Relaxed structures: Pt4Cu3

In Pt4Cu3, one Pt atom in 20 (site 1 of 2) was replaced by Ni, Ga or Ir. All runs used one cell of 35 atoms, in which the atoms and the lattice relaxed.

Ni substituting for Pt (site 1 of 2) in Pt4Cu3 (I4/mmm), 1 in 20, relaxed in r2SCAN:
{"group": "I4", "cell": {"a": 6.111, "c": 25.443}, "sites": [["Cu", "2a", 0, 0, 0.3189], ["Cu", "2a", 0, 0, 0.6006], ["Cu", "2a", 0, 0, 0.8808], ["Cu", "8c", 0.0981, 0.292, 0.8183], ["Cu", "8c", 0.0991, 0.3013, 0.3794], ["Cu", "8c", 0.1004, 0.3007, 0.1008], ["Ni", "2a", 0, 0, 0.7473], ["Pt", "2a", 0, 0, 0.0303], ["Pt", "2a", 0, 0, 0.171], ["Pt", "2a", 0, 0, 0.4489], ["Pt", "8c", 0.0993, 0.2979, 0.6717], ["Pt", "8c", 0.1001, 0.3, 0.53], ["Pt", "8c", 0.1003, 0.3003, 0.9495], ["Pt", "8c", 0.1043, 0.3029, 0.2508]]}

Ni substituting for Pt (site 1 of 2) in Pt4Cu3 (I4/mmm), 1 in 20, relaxed in PBEsol:
{"group": "I4", "cell": {"a": 6.077, "c": 25.34}, "sites": [["Cu", "2a", 0, 0, 0.3188], ["Cu", "2a", 0, 0, 0.6006], ["Cu", "2a", 0, 0, 0.8809], ["Cu", "8c", 0.0981, 0.2921, 0.8181], ["Cu", "8c", 0.0991, 0.3014, 0.3796], ["Cu", "8c", 0.1003, 0.3007, 0.1008], ["Ni", "2a", 0, 0, 0.7469], ["Pt", "2a", 0, 0, 0.0302], ["Pt", "2a", 0, 0, 0.1711], ["Pt", "2a", 0, 0, 0.4495], ["Pt", "8c", 0.0993, 0.2979, 0.6718], ["Pt", "8c", 0.1001, 0.2999, 0.5299], ["Pt", "8c", 0.1003, 0.3003, 0.95], ["Pt", "8c", 0.1039, 0.3026, 0.2503]]}

Ni substituting for Pt (site 1 of 2) in Pt4Cu3 (I4/mmm), 1 in 20, relaxed in HSE06:
{"group": "I4", "cell": {"a": 6.1, "c": 25.75}, "sites": [["Cu", "2a", 0, 0, 0.3177], ["Cu", "2a", 0, 0, 0.6005], ["Cu", "2a", 0, 0, 0.8815], ["Cu", "8c", 0.0986, 0.2947, 0.8176], ["Cu", "8c", 0.0998, 0.3004, 0.3806], ["Cu", "8c", 0.1002, 0.3004, 0.1007], ["Ni", "2a", 0, 0, 0.7479], ["Pt", "2a", 0, 0, 0.0299], ["Pt", "2a", 0, 0, 0.1713], ["Pt", "2a", 0, 0, 0.45], ["Pt", "8c", 0.0995, 0.2982, 0.6717], ["Pt", "8c", 0.1001, 0.3003, 0.9504], ["Pt", "8c", 0.1001, 0.3001, 0.5297], ["Pt", "8c", 0.1054, 0.3032, 0.2496]]}

Ga substituting for Pt (site 1 of 2) in Pt4Cu3 (I4/mmm), 1 in 20, relaxed in r2SCAN:
{"group": "I4", "cell": {"a": 6.128, "c": 25.492}, "sites": [["Cu", "2a", 0, 0, 0.1194], ["Cu", "2a", 0, 0, 0.4003], ["Cu", "2a", 0, 0, 0.6817], ["Cu", "8c", 0.0992, 0.2947, 0.6195], ["Cu", "8c", 0.0997, 0.3006, 0.1802], ["Cu", "8c", 0.1008, 0.2997, 0.9001], ["Ga", "2a", 0, 0, 0.5429], ["Pt", "2a", 0, 0, 0.2493], ["Pt", "2a", 0, 0, 0.83], ["Pt", "2a", 0, 0, 0.971], ["Pt", "8c", 0.0999, 0.2999, 0.3299], ["Pt", "8c", 0.1002, 0.3006, 0.7497], ["Pt", "8c", 0.1014, 0.3008, 0.4707], ["Pt", "8c", 0.1035, 0.3032, 0.0512]]}

Ga substituting for Pt (site 1 of 2) in Pt4Cu3 (I4/mmm), 1 in 20, relaxed in PBEsol:
{"group": "I4", "cell": {"a": 6.098, "c": 25.349}, "sites": [["Cu", "2a", 0, 0, 0.3194], ["Cu", "2a", 0, 0, 0.6003], ["Cu", "2a", 0, 0, 0.8817], ["Cu", "8c", 0.0993, 0.295, 0.8193], ["Cu", "8c", 0.0998, 0.3007, 0.3804], ["Cu", "8c", 0.1008, 0.2999, 0.1001], ["Ga", "2a", 0, 0, 0.7438], ["Pt", "2a", 0, 0, 0.0299], ["Pt", "2a", 0, 0, 0.1709], ["Pt", "2a", 0, 0, 0.4497], ["Pt", "8c", 0.0999, 0.2999, 0.5297], ["Pt", "8c", 0.1001, 0.3004, 0.9502], ["Pt", "8c", 0.1014, 0.3005, 0.6707], ["Pt", "8c", 0.1025, 0.3027, 0.2507]]}

Ga substituting for Pt (site 1 of 2) in Pt4Cu3 (I4/mmm), 1 in 20, relaxed in HSE06:
{"group": "I4", "cell": {"a": 6.113, "c": 25.834}, "sites": [["Cu", "2a", 0, 0, 0.3183], ["Cu", "2a", 0, 0, 0.6002], ["Cu", "2a", 0, 0, 0.8827], ["Cu", "8c", 0.0995, 0.2967, 0.8188], ["Cu", "8c", 0.1003, 0.3, 0.3815], ["Cu", "8c", 0.1006, 0.2993, 0.1], ["Ga", "2a", 0, 0, 0.7407], ["Pt", "2a", 0, 0, 0.0297], ["Pt", "2a", 0, 0, 0.1715], ["Pt", "2a", 0, 0, 0.4505], ["Pt", "8c", 0.1, 0.3, 0.5297], ["Pt", "8c", 0.1, 0.3006, 0.9507], ["Pt", "8c", 0.1016, 0.3014, 0.6708], ["Pt", "8c", 0.1046, 0.3035, 0.2502]]}

Ir substituting for Pt (site 1 of 2) in Pt4Cu3 (I4/mmm), 1 in 20, relaxed in r2SCAN:
{"group": "I4", "cell": {"a": 6.135, "c": 25.417}, "sites": [["Cu", "2a", 0, 0, 0.3194], ["Cu", "2a", 0, 0, 0.6002], ["Cu", "2a", 0, 0, 0.8809], ["Cu", "8c", 0.0985, 0.2953, 0.8193], ["Cu", "8c", 0.0988, 0.3004, 0.3801], ["Cu", "8c", 0.0993, 0.3001, 0.1002], ["Ir", "2a", 0, 0, 0.7467], ["Pt", "2a", 0, 0, 0.0298], ["Pt", "2a", 0, 0, 0.1705], ["Pt", "2a", 0, 0, 0.4494], ["Pt", "8c", 0.0997, 0.2998, 0.6709], ["Pt", "8c", 0.1, 0.2998, 0.5299], ["Pt", "8c", 0.1001, 0.3002, 0.9495], ["Pt", "8c", 0.1035, 0.3005, 0.2509]]}

Ir substituting for Pt (site 1 of 2) in Pt4Cu3 (I4/mmm), 1 in 20, relaxed in PBEsol:
{"group": "I4", "cell": {"a": 6.1, "c": 25.326}, "sites": [["Cu", "2a", 0, 0, 0.3192], ["Cu", "2a", 0, 0, 0.6002], ["Cu", "2a", 0, 0, 0.881], ["Cu", "8c", 0.0986, 0.2958, 0.8191], ["Cu", "8c", 0.0989, 0.3003, 0.3803], ["Cu", "8c", 0.0994, 0.2999, 0.1002], ["Ir", "2a", 0, 0, 0.7467], ["Pt", "2a", 0, 0, 0.0296], ["Pt", "2a", 0, 0, 0.1707], ["Pt", "2a", 0, 0, 0.45], ["Pt", "8c", 0.0996, 0.2999, 0.6709], ["Pt", "8c", 0.1, 0.2999, 0.5298], ["Pt", "8c", 0.1001, 0.3002, 0.95], ["Pt", "8c", 0.1034, 0.3005, 0.2504]]}

Ir substituting for Pt (site 1 of 2) in Pt4Cu3 (I4/mmm), 1 in 20, relaxed in HSE06:
{"group": "I4", "cell": {"a": 6.12, "c": 25.745}, "sites": [["Cu", "2a", 0, 0, 0.3185], ["Cu", "2a", 0, 0, 0.6002], ["Cu", "2a", 0, 0, 0.8819], ["Cu", "8c", 0.0982, 0.2949, 0.8183], ["Cu", "8c", 0.0991, 0.3004, 0.381], ["Cu", "8c", 0.0997, 0.3, 0.1002], ["Ir", "2a", 0, 0, 0.7445], ["Pt", "2a", 0, 0, 0.0296], ["Pt", "2a", 0, 0, 0.1709], ["Pt", "2a", 0, 0, 0.4502], ["Pt", "8c", 0.0996, 0.2999, 0.6714], ["Pt", "8c", 0.0999, 0.2998, 0.5296], ["Pt", "8c", 0.1002, 0.3002, 0.9504], ["Pt", "8c", 0.1037, 0.3009, 0.2501]]}
